Relaxed structures: BaZrO3

In BaZrO3, one Ba atom in 8 was replaced by K or Pb. All runs used one cell of 40 atoms, in which the atoms and the lattice relaxed.

BaZrO3 (Imma), relaxed in PBEsol:
{"group": "Imma", "cell": {"a": 5.905, "b": 8.342, "c": 5.918}, "sites": [["Ba", "4e", 0, 0.25, 0.5007], ["O", "4e", 0, 0.25, 0.0326], ["O", "8g", 0.25, 0.0167, 0.75], ["Zr", "4a", 0, 0, 0]]}

K substituting for Ba in BaZrO3 (Imma), 1 in 8, relaxed in PBEsol:
{"group": "Fmm2", "cell": {"a": 11.819, "b": 16.714, "c": 11.823}, "sites": [["Ba", "4a", 0, 0, 0.1257], ["Ba", "8b", 0.25, 0.25, 0.3745], ["Ba", "8c", 0, 0.2486, 0.1252], ["Ba", "8d", 0.2499, 0, 0.375], ["K", "4a", 0, 0, 0.625], ["O", "4a", 0, 0, 0.375], ["O", "4a", 0, 0, 0.8868], ["O", "8b", 0.25, 0.25, 0.1317], ["O", "8c", 0, 0.25, 0.8675], ["O", "8d", 0.244, 0, 0.1175], ["O", "16e", 0.1237, 0.1297, 0.0013], ["O", "16e", 0.1241, 0.1228, 0.2491], ["O", "16e", 0.1278, 0.1302, 0.4972], ["O", "16e", 0.1286, 0.1235, 0.7536], ["Zr", "8c", 0, 0.1245, 0.8739], ["Zr", "8c", 0, 0.1245, 0.3763], ["Zr", "16e", 0.2488, 0.1245, 0.6249]]}

Pb substituting for Ba in BaZrO3 (Imma), 1 in 8, relaxed in PBEsol:
40
Lattice="5.908 0.0002 5.9135 5.9022 0.0002 -5.9078 5.9053 8.3321 0.0029" pbc="T T T"
O 7.307 0.064 -4.366
O 7.304 4.109 -4.362
O 8.897 6.244 -3.152
Ba 5.904 2.086 -2.985
Zr 2.952 0.004 -2.932
Zr 8.851 0.013 -2.949
Zr 8.851 4.159 -2.949
Ba 11.813 6.269 -2.937
O 8.786 2.086 -2.717
O 10.343 4.295 -1.498
O 13.261 4.389 -1.477
O 7.353 8.115 -1.483
O 10.341 8.201 -1.481
O 7.393 4.322 -1.438
O 13.295 8.182 -1.439
O 5.812 2.086 -0.227
O 11.73 2.086 -0.169
Zr 0.024 0.019 0.004
Pb 3.312 2.085 0.048
Ba 8.89 2.086 0.023
Zr 5.928 4.193 0.006
Zr 11.834 4.152 0.01
Ba 8.892 6.25 0.008
Ba 14.797 6.254 0.011
Zr 11.834 8.311 0.009
O 5.82 6.239 0.216
O 11.725 6.265 0.219
O 4.369 0.252 1.431
O 4.366 3.92 1.428
O 10.288 0.141 1.458
O 7.338 0.15 1.511
O 7.335 4.022 1.515
O 10.285 4.032 1.455
O 8.9 6.26 2.759
Ba 5.926 2.086 2.992
Zr 8.86 4.168 2.982
Ba 11.816 6.235 2.973
O 8.846 2.086 3.158
O 10.347 4.304 4.426
O 10.343 8.21 4.416

Pb substituting for Ba in BaZrO3 (Imma), 1 in 8, relaxed in HISS (doubtful):
40
Lattice="5.9143 -0.0001 5.9097 5.9098 0.0002 -5.9052 5.9121 8.3542 0.002" pbc="T T T"
Zr 5.93 0.02 -5.894
O 13.242 8.323 -4.377
Ba 5.901 2.091 -2.967
O 8.919 6.258 -3.03
Zr 2.953 0.016 -2.923
O 8.806 2.091 -2.943
Zr 8.853 4.186 -2.936
Ba 11.817 6.275 -2.941
Zr 14.765 8.352 -2.933
O 10.351 4.193 -1.5
O 13.27 4.315 -1.489
O 7.356 8.221 -1.493
O 10.367 8.32 -1.501
O 7.402 4.221 -1.445
O 13.312 8.315 -1.445
O 5.815 2.091 -0.064
Ba 8.904 2.091 0.034
O 11.761 2.091 -0.043
Zr 5.928 4.203 0.002
Zr 11.844 4.163 0.015
Ba 8.886 6.269 0.024
Ba 14.798 6.268 0.027
Zr 11.84 8.334 0.004
O 5.829 6.256 0.08
O 11.741 6.281 0.081
Pb 3.328 2.092 0.243
O 4.366 0.165 1.42
O 4.364 4.017 1.419
O 7.351 0.025 1.497
O 10.308 0.052 1.456
O 10.306 4.13 1.454
O 7.349 4.157 1.498
O 13.242 4.216 1.534
O 8.826 2.091 2.944
O 8.922 6.278 2.878
Ba 5.956 2.091 3.014
Zr 8.867 4.168 2.986
Ba 11.82 6.262 2.966
O 10.37 4.216 4.406
O 10.352 8.343 4.409

Pb substituting for Ba in BaZrO3 (Imma), 1 in 8, relaxed in HSE06 (doubtful):
40
Lattice="5.9323 0 5.9274 5.9258 0 -5.921 5.9291 8.3716 0.0032" pbc="T T T"
Zr 5.949 0.02 -5.911
O 13.272 8.353 -4.382
O 8.951 6.271 -3.066
Ba 5.923 2.096 -2.978
Zr 2.963 0.013 -2.933
Zr 8.881 0.002 -2.945
O 8.81 2.096 -2.884
Zr 8.881 4.189 -2.945
Ba 11.854 6.29 -2.947
O 10.378 4.222 -1.501
O 13.307 4.347 -1.489
O 7.378 8.216 -1.493
O 10.39 8.326 -1.498
O 7.419 4.269 -1.448
O 13.348 8.294 -1.445
O 5.846 2.096 -0.105
O 11.796 2.096 -0.071
Ba 8.935 2.096 0.034
Zr 5.951 4.215 0.003
Zr 11.881 4.171 0.016
Ba 8.919 6.281 0.023
Ba 14.848 6.282 0.026
Zr 11.88 8.348 0.007
O 5.831 6.268 0.111
O 11.761 6.295 0.115
Pb 3.353 2.096 0.193
O 4.38 0.195 1.429
O 4.38 3.996 1.429
O 7.368 0.043 1.505
O 10.334 0.078 1.461
O 7.368 4.148 1.505
O 10.334 4.113 1.461
O 13.275 4.21 1.542
O 8.954 6.292 2.858
Ba 5.971 2.096 3.019
O 8.844 2.096 2.992
Zr 8.895 4.178 2.995
Ba 11.857 6.273 2.977
O 10.393 4.237 4.426
O 10.382 8.341 4.424
